Relaxed structures: GeSi2

Biaxial strain was applied to GeSi2 in the (001) plane. Positive strain is tensile. Indices refer to the conventional cell of the ordered crystal (Cm). On the cubic axes of the simpler crystal in which Si and Ge aren't told apart, (001) is of the type {511}. The atoms and the rest of the lattice relaxed, so that the only stress is the imposed one.

GeSi2 (Cm), -0.75% biaxial strain in the (001) plane, relaxed in PBEsol (GPAW):
{"group": "Cm", "cell": {"a": 20.117, "b": 3.873, "c": 6.777, "beta": 109.14}, "sites": [["Ge", "2a", 0.0825, 0, 0.4203], ["Ge", "2a", 0.1234, 0, 0.119], ["Ge", "2a", 0.2513, 0, 0.2459], ["Ge", "2a", 0.2927, 0.5, 0.4656], ["Si", "2a", 0.0816, 0.5, 0.9103], ["Si", "2a", 0.1257, 0.5, 0.6307], ["Si", "2a", 0.2496, 0.5, 0.7554], ["Si", "2a", 0.2932, 0, 0.9544], ["Si", "2a", 0.4172, 0, 0.0816], ["Si", "2a", 0.4183, 0.5, 0.5861], ["Si", "2a", 0.456, 0.5, 0.2899], ["Si", "2a", 0.4585, 0, 0.7906]]}

GeSi2 (Cm), +0.75% biaxial strain in the (001) plane, relaxed in PBEsol (GPAW):
{"group": "Cm", "cell": {"a": 20.286, "b": 3.932, "c": 6.733, "beta": 108.78}, "sites": [["Ge", "2a", 0.2071, 0, 0.8797], ["Ge", "2a", 0.2489, 0.5, 0.7438], ["Ge", "2a", 0.3764, 0.5, 0.8716], ["Ge", "2a", 0.4176, 0.5, 0.256], ["Si", "2a", 0.0413, 0.5, 0.8733], ["Si", "2a", 0.0439, 0, 0.3774], ["Si", "2a", 0.0818, 0, 0.7501], ["Si", "2a", 0.083, 0.5, 0.2476], ["Si", "2a", 0.2068, 0.5, 0.3676], ["Si", "2a", 0.2505, 0, 0.2565], ["Si", "2a", 0.3742, 0, 0.379], ["Si", "2a", 0.4185, 0, 0.7474]]}

GeSi2 (Cm), +1.5% biaxial strain in the (001) plane, relaxed in PBEsol (GPAW):
{"group": "Cm", "cell": {"a": 20.309, "b": 3.961, "c": 6.711, "beta": 108.1}, "sites": [["Ge", "2a", 0.207, 0, 0.8794], ["Ge", "2a", 0.2489, 0.5, 0.744], ["Ge", "2a", 0.3764, 0.5, 0.8713], ["Ge", "2a", 0.4177, 0.5, 0.2563], ["Si", "2a", 0.0413, 0.5, 0.8731], ["Si", "2a", 0.0438, 0, 0.3772], ["Si", "2a", 0.0819, 0, 0.7503], ["Si", "2a", 0.0831, 0.5, 0.2478], ["Si", "2a", 0.2068, 0.5, 0.3674], ["Si", "2a", 0.2505, 0, 0.2566], ["Si", "2a", 0.3741, 0, 0.3789], ["Si", "2a", 0.4185, 0, 0.7475]]}

GeSi2 (Cm), +1.5% biaxial strain in the (001) plane, other dimensions held, relaxed in PBEsol (GPAW):
{"group": "Cm", "cell": {"a": 20.429, "b": 3.961, "c": 6.767, "beta": 108.7}, "sites": [["Ge", "2a", 0.207, 0, 0.8794], ["Ge", "2a", 0.2489, 0.5, 0.744], ["Ge", "2a", 0.3764, 0.5, 0.8714], ["Ge", "2a", 0.4176, 0.5, 0.2561], ["Si", "2a", 0.0413, 0.5, 0.8732], ["Si", "2a", 0.0438, 0, 0.3773], ["Si", "2a", 0.0818, 0, 0.7502], ["Si", "2a", 0.0831, 0.5, 0.2478], ["Si", "2a", 0.2068, 0.5, 0.3676], ["Si", "2a", 0.2505, 0, 0.2565], ["Si", "2a", 0.3741, 0, 0.379], ["Si", "2a", 0.4185, 0, 0.7474]]}
